Relaxed structures: FeCrSi2

Films of FeCrSi2 with (001) faces were cut to different thicknesses. Each has the bulk's composition, and bare surfaces. The in-plane lattice was held at the bulk's, and all atoms relaxed.

FeCrSi2 (P21), spin-polarized, relaxed in PBEsol (VASP):
{"group": "P2_1", "cell": {"a": 4.493, "b": 4.456, "c": 4.495, "beta": 90.87}, "sites": [["Cr", "2a", 0.1298, 0.8629, 0.1045], ["Fe", "2a", 0.3584, 0.1386, 0.6132], ["Si", "2a", 0.1635, 0.6533, 0.5896], ["Si", "2a", 0.3558, 0.3451, 0.0986]]}

The (001) surface of FeCrSi2 (P21), 4.5 Å film, spin-polarized, relaxed in PBEsol (VASP):
8
Lattice="4.4557 0 0 0 4.4932 0 0 0 16.689" pbc="T T F"
Si 0.505 3.912 6.904
Si 1.719 1.618 7.065
Fe 3.942 1.735 7.445
Cr 2.747 3.922 7.548
Cr 0.519 0.434 9.141
Fe 1.714 2.621 9.244
Si 3.947 2.739 9.624
Si 2.732 0.444 9.785

The (001) surface of FeCrSi2 (P21), 9.0 Å film, spin-polarized, relaxed in PBEsol (VASP):
16
Lattice="4.4557 0 0 0 4.4932 0 0 0 21.183" pbc="T T F"
Si 1.644 1.049 6.514
Fe 3.863 1.43 6.774
Cr 2.857 3.818 7.802
Si 0.659 2.879 7.911
Cr 0.598 0.52 8.771
Si 2.876 1.484 8.848
Fe 1.586 2.791 10.094
Si 3.739 3.675 10.179
Si 1.511 0.612 11.004
Fe 3.814 1.497 11.089
Si 0.648 2.803 12.334
Cr 2.826 3.767 12.412
Si 2.887 1.408 13.272
Cr 0.629 0.47 13.381
Fe 1.635 2.857 14.409
Si 3.872 3.238 14.669

The (001) surface of FeCrSi2 (P21), 13.5 Å film, spin-polarized, relaxed in PBEsol (VASP):
24
Lattice="4.4557 0 0 0 4.4932 0 0 0 25.6769" pbc="T T F"
Si 1.596 0.834 6.513
Fe 3.832 1.472 6.748
Si 0.805 2.858 7.808
Cr 2.984 3.872 7.863
Cr 0.536 0.474 8.75
Si 2.857 1.534 8.832
Fe 1.582 2.813 10.09
Si 3.761 3.649 10.212
Si 1.51 0.624 10.982
Fe 3.811 1.491 11.094
Si 0.657 2.767 12.395
Cr 2.803 3.779 12.369
Cr 0.575 0.44 13.307
Si 2.885 1.452 13.282
Fe 1.583 2.728 14.583
Si 3.738 3.595 14.695
Si 1.533 0.57 15.465
Fe 3.81 1.406 15.587
Si 0.629 2.685 16.845
Cr 2.764 3.746 16.927
Cr 0.757 0.348 17.814
Si 3.033 1.361 17.869
Fe 1.604 2.747 18.929
Si 3.824 3.385 19.164
